Relaxed structures: W2Mo2GeSi7

One point defect at a time was put into W2Mo2GeSi7: Ge vacancy; Mo vacancy (next to 10 Si); W-on-Mo antisite (next to 1 Ge and 9 Si). The perfect cell has 48 atoms. Its lattice was held, and the atoms relaxed.

A neutral Ge vacancy in W2Mo2GeSi7 (P4mm), 48-atom cell, relaxed in r2SCAN:
{"group": "I4mm", "cell": {"a": 6.444, "c": 31.431}, "sites": [["Ge", "2a", 0, 0, 0.8318], ["Ge", "4b", 0, 0.5, 0.3334], ["Mo", "2a", 0, 0, 0.0009], ["Mo", "2a", 0, 0, 0.2468], ["Mo", "2a", 0, 0, 0.5003], ["Mo", "2a", 0, 0, 0.7489], ["Mo", "4b", 0, 0.5, 0.0011], ["Mo", "4b", 0, 0.5, 0.2482], ["Si", "2a", 0, 0, 0.0837], ["Si", "2a", 0, 0, 0.1661], ["Si", "2a", 0, 0, 0.413], ["Si", "2a", 0, 0, 0.5834], ["Si", "2a", 0, 0, 0.6661], ["Si", "2a", 0, 0, 0.9181], ["Si", "4b", 0, 0.5, 0.0836], ["Si", "4b", 0, 0.5, 0.166], ["Si", "4b", 0, 0.5, 0.4178], ["Si", "8c", 0.2359, 0.2359, 0.291], ["Si", "8c", 0.248, 0.248, 0.4593], ["Si", "8c", 0.2483, 0.2483, 0.7083], ["Si", "8c", 0.2495, 0.2495, 0.0414], ["W", "8c", 0.2452, 0.2452, 0.8771], ["W", "8c", 0.2496, 0.2496, 0.6246]]}

A neutral Ge vacancy in W2Mo2GeSi7 (P4mm), 48-atom cell, relaxed in PBEsol:
{"group": "I4mm", "cell": {"a": 6.421, "c": 31.452}, "sites": [["Ge", "2a", 0, 0, 0.8316], ["Ge", "4b", 0, 0.5, 0.3333], ["Mo", "2a", 0, 0, 0.0008], ["Mo", "2a", 0, 0, 0.2468], ["Mo", "2a", 0, 0, 0.5003], ["Mo", "2a", 0, 0, 0.749], ["Mo", "4b", 0, 0.5, 0.001], ["Mo", "4b", 0, 0.5, 0.2482], ["Si", "2a", 0, 0, 0.0835], ["Si", "2a", 0, 0, 0.1662], ["Si", "2a", 0, 0, 0.4129], ["Si", "2a", 0, 0, 0.5833], ["Si", "2a", 0, 0, 0.6662], ["Si", "2a", 0, 0, 0.9179], ["Si", "4b", 0, 0.5, 0.0835], ["Si", "4b", 0, 0.5, 0.1662], ["Si", "4b", 0, 0.5, 0.4178], ["Si", "8c", 0.2348, 0.2348, 0.2912], ["Si", "8c", 0.2479, 0.2479, 0.4592], ["Si", "8c", 0.2482, 0.2482, 0.7084], ["Si", "8c", 0.2495, 0.2495, 0.0414], ["W", "8c", 0.2456, 0.2456, 0.877], ["W", "8c", 0.2497, 0.2497, 0.6246]]}

A neutral Mo vacancy (next to 10 Si) in W2Mo2GeSi7 (P4mm), 48-atom cell, relaxed in r2SCAN:
{"group": "I4mm", "cell": {"a": 6.444, "c": 31.431}, "sites": [["Ge", "2a", 0, 0, 0.3341], ["Ge", "2a", 0, 0, 0.8343], ["Ge", "4b", 0, 0.5, 0.3339], ["Mo", "2a", 0, 0, 0.2484], ["Mo", "2a", 0, 0, 0.5008], ["Mo", "2a", 0, 0, 0.749], ["Mo", "4b", 0, 0.5, 0.0008], ["Mo", "4b", 0, 0.5, 0.2487], ["Si", "2a", 0, 0, 0.0834], ["Si", "2a", 0, 0, 0.1653], ["Si", "2a", 0, 0, 0.4187], ["Si", "2a", 0, 0, 0.5829], ["Si", "2a", 0, 0, 0.6654], ["Si", "2a", 0, 0, 0.9183], ["Si", "4b", 0, 0.5, 0.0832], ["Si", "4b", 0, 0.5, 0.1657], ["Si", "4b", 0, 0.5, 0.4184], ["Si", "8c", 0.2463, 0.2463, 0.0406], ["Si", "8c", 0.2466, 0.2466, 0.9604], ["Si", "8c", 0.2498, 0.2498, 0.2891], ["Si", "8c", 0.2498, 0.2498, 0.7076], ["W", "8c", 0.2496, 0.2496, 0.1247], ["W", "8c", 0.2497, 0.2497, 0.877]]}

A neutral Mo vacancy (next to 10 Si) in W2Mo2GeSi7 (P4mm), 48-atom cell, relaxed in PBEsol:
{"group": "I4mm", "cell": {"a": 6.421, "c": 31.452}, "sites": [["Ge", "2a", 0, 0, 0.3339], ["Ge", "2a", 0, 0, 0.8342], ["Ge", "4b", 0, 0.5, 0.3338], ["Mo", "2a", 0, 0, 0.2484], ["Mo", "2a", 0, 0, 0.5008], ["Mo", "2a", 0, 0, 0.749], ["Mo", "4b", 0, 0.5, 0.0007], ["Mo", "4b", 0, 0.5, 0.2487], ["Si", "2a", 0, 0, 0.0832], ["Si", "2a", 0, 0, 0.1654], ["Si", "2a", 0, 0, 0.4188], ["Si", "2a", 0, 0, 0.5827], ["Si", "2a", 0, 0, 0.6656], ["Si", "2a", 0, 0, 0.9184], ["Si", "4b", 0, 0.5, 0.0831], ["Si", "4b", 0, 0.5, 0.1658], ["Si", "4b", 0, 0.5, 0.4184], ["Si", "8c", 0.2454, 0.2454, 0.0406], ["Si", "8c", 0.2457, 0.2457, 0.9604], ["Si", "8c", 0.2497, 0.2497, 0.2892], ["Si", "8c", 0.2498, 0.2498, 0.7077], ["W", "8c", 0.2497, 0.2497, 0.1247], ["W", "8c", 0.2498, 0.2498, 0.8769]]}

A neutral W-on-Mo antisite (next to 1 Ge and 9 Si) in W2Mo2GeSi7 (P4mm), 48-atom cell, relaxed in r2SCAN:
{"group": "I4mm", "cell": {"a": 6.444, "c": 31.431}, "sites": [["Ge", "2a", 0, 0, 0.334], ["Ge", "2a", 0, 0, 0.834], ["Ge", "4b", 0, 0.5, 0.3339], ["Mo", "2a", 0, 0, 0.0008], ["Mo", "2a", 0, 0, 0.5008], ["Mo", "2a", 0, 0, 0.7487], ["Mo", "4b", 0, 0.5, 0.0008], ["Mo", "4b", 0, 0.5, 0.2487], ["Si", "2a", 0, 0, 0.0837], ["Si", "2a", 0, 0, 0.1656], ["Si", "2a", 0, 0, 0.4179], ["Si", "2a", 0, 0, 0.5837], ["Si", "2a", 0, 0, 0.6656], ["Si", "2a", 0, 0, 0.9179], ["Si", "4b", 0, 0.5, 0.0837], ["Si", "4b", 0, 0.5, 0.1656], ["Si", "4b", 0, 0.5, 0.4179], ["Si", "8c", 0.2499, 0.2499, 0.7891], ["Si", "8c", 0.2499, 0.2499, 0.7077], ["Si", "8c", 0.25, 0.25, 0.9597], ["Si", "8c", 0.25, 0.25, 0.5413], ["W", "2a", 0, 0, 0.2486], ["W", "8c", 0.2499, 0.2499, 0.8768], ["W", "8c", 0.25, 0.25, 0.6248]]}

A neutral W-on-Mo antisite (next to 1 Ge and 9 Si) in W2Mo2GeSi7 (P4mm), 48-atom cell, relaxed in PBEsol:
{"group": "I4mm", "cell": {"a": 6.421, "c": 31.452}, "sites": [["Ge", "2a", 0, 0, 0.3339], ["Ge", "2a", 0, 0, 0.8338], ["Ge", "4b", 0, 0.5, 0.3337], ["Mo", "2a", 0, 0, 0.0007], ["Mo", "2a", 0, 0, 0.5007], ["Mo", "2a", 0, 0, 0.7487], ["Mo", "4b", 0, 0.5, 0.0007], ["Mo", "4b", 0, 0.5, 0.2487], ["Si", "2a", 0, 0, 0.0835], ["Si", "2a", 0, 0, 0.1657], ["Si", "2a", 0, 0, 0.418], ["Si", "2a", 0, 0, 0.5835], ["Si", "2a", 0, 0, 0.6657], ["Si", "2a", 0, 0, 0.918], ["Si", "4b", 0, 0.5, 0.0835], ["Si", "4b", 0, 0.5, 0.1658], ["Si", "4b", 0, 0.5, 0.418], ["Si", "8c", 0.2498, 0.2498, 0.7892], ["Si", "8c", 0.2498, 0.2498, 0.7077], ["Si", "8c", 0.25, 0.25, 0.9597], ["Si", "8c", 0.25, 0.25, 0.5414], ["W", "2a", 0, 0, 0.2487], ["W", "8c", 0.2499, 0.2499, 0.8768], ["W", "8c", 0.2499, 0.2499, 0.6248]]}
